Relaxed structures: Tl2ZnI4

One point defect at a time was put into Tl2ZnI4: Zn vacancy; I vacancy (site 2 of 4); Tl vacancy (site 1 of 2). The perfect cell has 28 atoms. Its lattice was held, and the atoms relaxed.

Tl2ZnI4 (P21), relaxed in r2SCAN:
{"group": "P2_1", "cell": {"a": 7.835, "b": 8.171, "c": 9.409, "beta": 107.73}, "sites": [["I", "2a", 0.0279, 0.2721, 0.2679], ["I", "2a", 0.0316, 0.2704, 0.7497], ["I", "2a", 0.4067, 0.5763, 0.0807], ["I", "2a", 0.4157, 0.5684, 0.6212], ["Tl", "2a", 0.2299, 0.9925, 0.0553], ["Tl", "2a", 0.2499, 0.9793, 0.5637], ["Zn", "2a", 0.2189, 0.5411, 0.8008]]}

Tl2ZnI4 (P21), relaxed in PBEsol:
{"group": "P2_1", "cell": {"a": 7.661, "b": 7.994, "c": 9.123, "beta": 107.72}, "sites": [["I", "2a", 0.0297, 0.2658, 0.7504], ["I", "2a", 0.0344, 0.2736, 0.2687], ["I", "2a", 0.4119, 0.5814, 0.0868], ["I", "2a", 0.4163, 0.5706, 0.6156], ["Tl", "2a", 0.2311, 0.9904, 0.0571], ["Tl", "2a", 0.2476, 0.9773, 0.5631], ["Zn", "2a", 0.2188, 0.5411, 0.8012]]}

A neutral Zn vacancy in Tl2ZnI4 (P21), 28-atom cell, relaxed in r2SCAN:
27
Lattice="-4.9347 0 -8.9813 7.8348 8.1714 0.0309 7.8348 -8.1714 0.0309" pbc="T T T"
Tl -3.147 -0.08 -8.376
Tl 4.518 -0.131 -8.345
I 5.908 4.947 -8.267
I 5.622 -3.516 -8.145
Zn 8.49 0.321 -7.165
Zn 0.735 0.333 -7.097
I 1.987 -1.911 -6.663
I 9.853 -1.864 -6.688
I 2.284 -5.94 -6.523
I 2.476 2.199 -6.52
I -1.365 0.522 -5.517
I 6.402 0.473 -5.549
Tl 7.172 4.006 -5.523
Tl 7.488 -4.195 -4.944
Tl 11.17 -0.262 -3.934
Tl 3.555 -0.581 -3.839
I 4.551 -3.661 -3.594
I 4.326 4.659 -3.267
I 8.41 -1.776 -2.379
I 8.363 5.883 -2.422
I 0.949 2.15 -2.256
I 8.677 3.211 -2.261
Zn 10.026 -3.771 -1.725
I 12.682 0.558 -0.681
Tl 5.982 -4.102 -0.618
I 5.004 0.649 -0.643
Tl 5.879 3.999 -0.165

A neutral Zn vacancy in Tl2ZnI4 (P21), 28-atom cell, relaxed in PBEsol:
27
Lattice="-4.8377 0 -8.7166 7.6605 7.9942 0.0411 7.6605 -7.9942 0.0411" pbc="T T T"
Tl -3.096 -0.241 -8.237
Tl 4.358 0.004 -8.134
I 5.524 -3.248 -7.877
I 5.808 4.752 -7.783
Zn 8.247 0.322 -6.99
Zn 0.663 0.338 -6.907
I 1.926 -1.876 -6.461
I 9.609 -1.842 -6.53
I 2.274 -5.806 -6.399
I 2.39 2.182 -6.289
I -1.476 0.638 -5.451
I 6.186 0.473 -5.364
Tl 7.173 3.808 -5.122
Tl 7.316 -4.067 -4.812
Tl 10.852 -0.145 -3.836
Tl 3.37 -0.631 -3.709
I 4.391 -3.634 -3.497
I 4.272 4.696 -3.228
I 8.144 -1.639 -2.348
I 0.924 2.178 -2.178
I 8.425 5.478 -2.121
I 8.64 2.753 -1.956
Zn 9.808 -3.571 -1.692
I 4.863 0.595 -0.713
I 12.331 0.68 -0.729
Tl 5.868 -3.99 -0.578
Tl 5.74 3.867 -0.229

A neutral I vacancy (site 2 of 4) in Tl2ZnI4 (P21), 28-atom cell, relaxed in r2SCAN:
27
Lattice="-4.9347 0 -8.9813 7.8348 8.1714 0.0309 7.8348 -8.1714 0.0309" pbc="T T T"
Tl -3.274 -0.165 -8.641
Tl 4.394 0.234 -8.502
I 5.704 4.663 -8.347
I 6.245 -2.993 -8.064
Zn 7.648 -0.8 -7.229
Zn 0.555 0.402 -7.172
I 1.921 -1.8 -6.73
I 10.015 -1.639 -6.48
I 2.283 2.301 -6.522
I -1.573 0.728 -5.705
I 6.276 0.567 -5.439
Tl 7.345 3.899 -5.147
Tl 7.666 -4.005 -4.894
Tl 3.162 0.02 -3.902
Tl 11.429 -0.505 -3.468
I 4.434 -3.348 -3.408
I 4.438 4.299 -3.395
I 0.486 -1.9 -2.558
I 8.95 2.176 -2.5
I 8.564 -6.039 -2.179
I 8.482 -1.844 -2.245
Zn 10.124 4.438 -1.932
Zn 10.172 -3.929 -1.584
I 4.95 0.676 -0.741
Tl 6.16 -3.987 -0.551
Tl 6.388 3.976 -0.55
I 12.787 0.711 -0.41

A neutral I vacancy (site 2 of 4) in Tl2ZnI4 (P21), 28-atom cell, relaxed in PBEsol:
27
Lattice="-4.8377 0 -8.7166 7.6605 7.9942 0.0411 7.6605 -7.9942 0.0411" pbc="T T T"
Tl -3.133 -0.236 -8.354
Tl 4.268 0.285 -8.243
I 5.469 4.45 -8.022
I 6.045 -2.958 -7.816
Zn 7.437 -0.761 -7.024
Zn 0.57 0.391 -6.918
I 1.964 -1.771 -6.502
I 9.767 -1.691 -6.337
I 2.259 2.288 -6.264
I -1.542 0.711 -5.444
I 6.107 0.659 -5.282
Tl 7.277 3.841 -5.057
Tl 7.427 -4.006 -4.714
Tl 3.111 0.036 -3.744
Tl 11.103 -0.532 -3.41
I 4.375 -3.191 -3.288
I 4.391 4.166 -3.326
I 0.442 -1.811 -2.486
I 8.736 2.094 -2.497
I 8.208 -1.769 -2.173
I 8.398 -5.886 -1.954
Zn 9.88 4.337 -1.885
Zn 9.96 -3.749 -1.599
I 4.87 0.696 -0.726
I 12.472 0.697 -0.489
Tl 6.29 3.903 -0.507
Tl 5.947 -3.974 -0.429

A neutral Tl vacancy (site 1 of 2) in Tl2ZnI4 (P21), 28-atom cell, relaxed in r2SCAN:
27
Lattice="-4.9347 0 -8.9813 7.8348 8.1714 0.0309 7.8348 -8.1714 0.0309" pbc="T T T"
Tl -3.263 0.039 -8.499
I 5.869 -3.776 -8.232
I 5.925 4.811 -8.183
Zn 0.628 0.306 -7.183
Zn 8.372 0.369 -7.209
I 9.756 -1.833 -6.773
I 1.951 -1.886 -6.717
I 2.345 -5.93 -6.58
I 2.274 2.272 -6.562
I -1.466 0.514 -5.596
I 6.436 0.602 -5.495
Tl 7.514 -4.179 -5.032
Tl 7.562 3.865 -4.941
Tl 3.265 -0.212 -4.071
Tl 10.906 -0.127 -3.77
I 4.323 -3.552 -3.36
I 4.375 4.706 -3.358
I 8.391 -1.875 -2.314
I 0.573 -1.815 -2.33
I 0.964 2.203 -2.329
I 8.792 2.243 -2.076
Zn 10.122 -3.759 -1.765
Zn 10.118 4.45 -1.676
I 4.901 0.531 -0.728
I 12.778 0.727 -0.739
Tl 6.195 -4.149 -0.478
Tl 6.133 3.909 -0.445

A neutral Tl vacancy (site 1 of 2) in Tl2ZnI4 (P21), 28-atom cell, relaxed in PBEsol:
27
Lattice="-4.8377 0 -8.7166 7.6605 7.9942 0.0411 7.6605 -7.9942 0.0411" pbc="T T T"
Tl -3.188 0.059 -8.24
I 5.694 -3.749 -7.923
I 5.839 4.78 -7.866
Zn 0.607 0.289 -6.959
Zn 8.165 0.362 -7.001
I 9.55 -1.822 -6.578
I 1.922 -1.889 -6.507
I 2.316 -5.786 -6.38
I 2.254 2.232 -6.337
I -1.463 0.513 -5.371
I 6.27 0.601 -5.267
Tl 7.34 -4.101 -4.881
Tl 7.412 3.77 -4.738
Tl 3.173 -0.222 -3.922
Tl 10.633 -0.129 -3.691
I 4.236 -3.477 -3.294
I 4.299 4.664 -3.287
I 8.147 -1.825 -2.26
I 0.911 2.118 -2.283
I 0.519 -1.767 -2.243
I 8.589 2.147 -1.955
Zn 9.888 -3.681 -1.712
Zn 9.892 4.35 -1.58
I 4.793 0.537 -0.754
I 12.486 0.76 -0.776
Tl 6.066 -4.058 -0.476
Tl 5.982 3.809 -0.428
